Relaxed structures: W2Mo3Si3

In W2Mo3Si3, one Si atom in 12 (next to 4 Mo, 2 Si and 4 W) was replaced by Al, Ge or Bi. All runs used one cell of 32 atoms, in which the atoms and the lattice relaxed.

W2Mo3Si3 (C2/c), relaxed in r2SCAN:
{"group": "C2/c", "cell": {"a": 10.806, "b": 9.648, "c": 4.898, "beta": 116.94}, "sites": [["Mo", "4e", 0, 0.4999, 0.25], ["Mo", "8f", 0.0779, 0.2234, 0.5781], ["Si", "4e", 0, 0, 0.25], ["Si", "8f", 0.166, 0.3317, 0.166], ["W", "8f", 0.2239, 0.0753, 0.2239]]}

W2Mo3Si3 (C2/c), relaxed in PBEsol:
{"group": "C2/c", "cell": {"a": 10.77, "b": 9.619, "c": 4.879, "beta": 116.92}, "sites": [["Mo", "4e", 0, 0.4999, 0.25], ["Mo", "8f", 0.0775, 0.2237, 0.5777], ["Si", "4e", 0, 0, 0.25], ["Si", "8f", 0.1661, 0.3314, 0.1661], ["W", "8f", 0.2244, 0.0752, 0.2244]]}

Al substituting for Si (next to 4 Mo, 2 Si and 4 W) in W2Mo3Si3 (C2/c), 1 in 12, relaxed in r2SCAN:
32
Lattice="-4.8265 4.8308 -2.4537 -4.8265 -4.8308 -2.4537 -0.0011 0 9.8167" pbc="T T T"
Si -6.429 -1.633 -2.456
Mo -5.584 2.654 -2.474
W -7.464 0.726 -2.434
Al -4.827 -4.828 -1.227
Mo -4.827 -0.005 -1.227
Mo -5.584 -2.648 0.023
Si -3.224 -1.633 0.003
W -7.488 -0.727 0.006
W -2.189 0.726 -0.019
Si -6.424 1.632 -0.001
Mo -4.069 2.654 0.021
Mo -4.829 0 1.23
W -7.487 0.733 2.449
Mo -4.076 -2.672 2.459
Si -6.429 -1.622 2.458
W -2.189 -0.733 2.474
Si -3.219 1.623 2.451
Mo -5.579 2.667 2.461
Si -9.65 0 3.684
Mo -4.827 0.006 3.682
Si -0.004 0 3.679
Si -4.827 4.829 3.682
Mo -5.578 -2.672 4.904
Si -3.226 -1.622 4.906
W -7.465 -0.733 4.889
W -2.167 0.733 4.914
Si -6.435 1.623 4.912
Mo -4.075 2.667 4.903
Mo -4.825 0 6.134
Mo -4.07 -2.648 7.341
W -2.166 -0.727 7.358
Si -3.231 1.632 7.365

Al substituting for Si (next to 4 Mo, 2 Si and 4 W) in W2Mo3Si3 (C2/c), 1 in 12, relaxed in PBEsol:
32
Lattice="-4.8097 4.8153 -2.4443 -4.8097 -4.8153 -2.4443 -0.0011 0 9.7795" pbc="T T T"
Mo -5.56 2.642 -2.464
Si -6.408 -1.631 -2.446
W -7.433 0.721 -2.426
Al -4.81 -4.812 -1.222
Mo -4.81 -0.006 -1.222
Mo -5.561 -2.636 0.022
Si -3.211 -1.631 0.002
W -7.458 -0.722 0.006
W -2.187 0.721 -0.018
Si -6.403 1.629 -0.001
Mo -4.059 2.642 0.02
Mo -4.812 0 1.225
Mo -4.066 -2.661 2.45
Si -6.408 -1.62 2.449
W -7.457 0.729 2.441
Si -3.207 1.621 2.442
W -2.186 -0.728 2.464
Mo -5.556 2.656 2.451
Si -9.617 0 3.671
Mo -4.81 0.006 3.668
Si -0.004 0 3.665
Si -4.81 4.813 3.668
Mo -5.555 -2.661 4.886
Si -3.213 -1.62 4.887
W -7.434 -0.728 4.872
W -2.164 0.729 4.895
Si -6.414 1.621 4.893
Mo -4.065 2.656 4.885
Mo -4.809 0 6.111
Mo -4.06 -2.636 7.313
W -2.163 -0.722 7.33
Si -3.218 1.629 7.337

Ge substituting for Si (next to 4 Mo, 2 Si and 4 W) in W2Mo3Si3 (C2/c), 1 in 12, relaxed in r2SCAN:
32
Lattice="-4.8261 4.832 -2.4528 -4.8261 -4.832 -2.4528 -0.0013 0 9.8136" pbc="T T T"
Si -6.427 -1.628 -2.457
Mo -5.585 2.648 -2.464
W -7.465 0.732 -2.439
Mo -4.826 -0.004 -1.226
Mo -5.585 -2.648 0.014
Si -3.226 -1.628 0.004
W -7.489 -0.727 0.003
W -2.187 0.732 -0.013
Si -6.428 1.627 0.002
Mo -4.068 2.648 0.012
Mo -4.83 0 1.228
Ge 0 0.001 1.227
Mo -4.076 -2.669 2.455
Si -6.43 -1.625 2.457
W -2.188 -0.733 2.468
W -7.489 0.728 2.452
Si -3.225 1.625 2.453
Mo -5.578 2.669 2.457
Si -9.651 0 3.652
Mo -4.827 0.004 3.681
Si -0.003 0 3.709
Mo -5.578 -2.669 4.906
Si -3.224 -1.625 4.904
W -7.466 -0.733 4.893
W -2.165 0.728 4.909
Si -6.429 1.625 4.909
Mo -4.076 2.669 4.904
Mo -4.824 0 6.133
Si -0.001 0 6.134
Mo -4.068 -2.648 7.347
W -2.165 -0.727 7.359
Si -3.225 1.627 7.359

Ge substituting for Si (next to 4 Mo, 2 Si and 4 W) in W2Mo3Si3 (C2/c), 1 in 12, relaxed in PBEsol:
32
Lattice="-4.8093 4.8162 -2.4436 -4.8093 -4.8162 -2.4436 -0.001 0 9.7763" pbc="T T T"
Mo -5.561 2.638 -2.455
Si -6.406 -1.625 -2.447
W -7.435 0.727 -2.431
Mo -4.809 -0.004 -1.222
Mo -5.562 -2.638 0.013
Si -3.213 -1.625 0.004
W -7.459 -0.723 0.003
W -2.184 0.727 -0.013
Si -6.407 1.624 0.002
Mo -4.058 2.638 0.012
Mo -4.813 0 1.223
Ge 0 0.001 1.222
Mo -4.066 -2.658 2.446
Si -6.408 -1.622 2.447
W -7.458 0.724 2.443
Si -3.212 1.623 2.444
Mo -5.555 2.658 2.447
W -2.184 -0.729 2.458
Si -9.617 0 3.639
Mo -4.81 0.004 3.667
Si -0.003 0 3.694
Mo -5.554 -2.658 4.888
Si -3.212 -1.622 4.886
W -7.436 -0.729 4.875
W -2.162 0.724 4.89
Si -6.408 1.623 4.889
Mo -4.065 2.658 4.886
Mo -4.807 0 6.11
Si -0.001 0 6.11
Mo -4.058 -2.638 7.32
W -2.161 -0.723 7.331
Si -3.213 1.624 7.332

Bi substituting for Si (next to 4 Mo, 2 Si and 4 W) in W2Mo3Si3 (C2/c), 1 in 12, relaxed in r2SCAN:
32
Lattice="-4.8676 4.8612 -2.4787 -4.8676 -4.8612 -2.4787 -0.0046 0 9.9238" pbc="T T T"
Si -6.471 -1.645 -2.495
Mo -5.656 2.596 -2.546
W -7.449 0.74 -2.403
Bi -4.868 -4.851 -1.238
Mo -4.868 -0.013 -1.238
W -2.288 0.74 -0.074
Si -3.266 -1.645 0.018
W -7.551 -0.723 0.024
Si -6.48 1.636 0.024
Mo -5.668 -2.588 0.08
Mo -4.08 2.596 0.069
Mo -4.878 0.001 1.25
Mo -4.115 -2.675 2.501
Si -6.486 -1.627 2.488
W -7.546 0.738 2.472
Si -3.262 1.634 2.5
Mo -5.635 2.672 2.497
W -2.289 -0.76 2.558
Si -9.728 -0.001 3.59
Mo -4.871 0.011 3.724
Si -4.871 4.857 3.724
Si -0.013 -0.001 3.857
Mo -5.626 -2.675 4.946
W -7.452 -0.76 4.889
Si -6.479 1.634 4.947
Mo -4.106 2.672 4.95
Si -3.255 -1.627 4.959
W -2.195 0.738 4.976
Mo -4.863 0.001 6.197
Mo -4.073 -2.588 7.368
W -2.19 -0.723 7.423
Si -3.261 1.636 7.423

Bi substituting for Si (next to 4 Mo, 2 Si and 4 W) in W2Mo3Si3 (C2/c), 1 in 12, relaxed in PBEsol:
32
Lattice="-4.849 4.8448 -2.4689 -4.849 -4.8448 -2.4689 -0.0046 0 9.8845" pbc="T T T"
Si -6.45 -1.645 -2.483
Mo -5.628 2.587 -2.539
W -7.417 0.733 -2.392
Bi -4.85 -4.835 -1.233
Mo -4.85 -0.014 -1.233
W -2.282 0.733 -0.074
Si -3.249 -1.645 0.016
W -7.517 -0.72 0.025
Si -6.456 1.633 0.023
Mo -5.638 -2.579 0.08
Mo -4.071 2.587 0.072
Mo -4.857 0.001 1.245
Mo -4.102 -2.665 2.492
Si -6.461 -1.624 2.478
W -2.283 -0.753 2.548
W -7.512 0.734 2.462
Si -3.246 1.633 2.49
Mo -5.611 2.662 2.488
Si -9.691 -0.001 3.579
Mo -4.852 0.013 3.709
Si -4.852 4.841 3.709
Si -0.012 -0.001 3.839
Mo -5.602 -2.665 4.925
Si -3.243 -1.624 4.939
W -7.421 -0.753 4.87
Si -6.457 1.633 4.928
Mo -4.093 2.662 4.93
W -2.192 0.734 4.956
Mo -4.847 0.001 6.173
Mo -4.066 -2.579 7.338
W -2.187 -0.72 7.393
Si -3.248 1.633 7.394
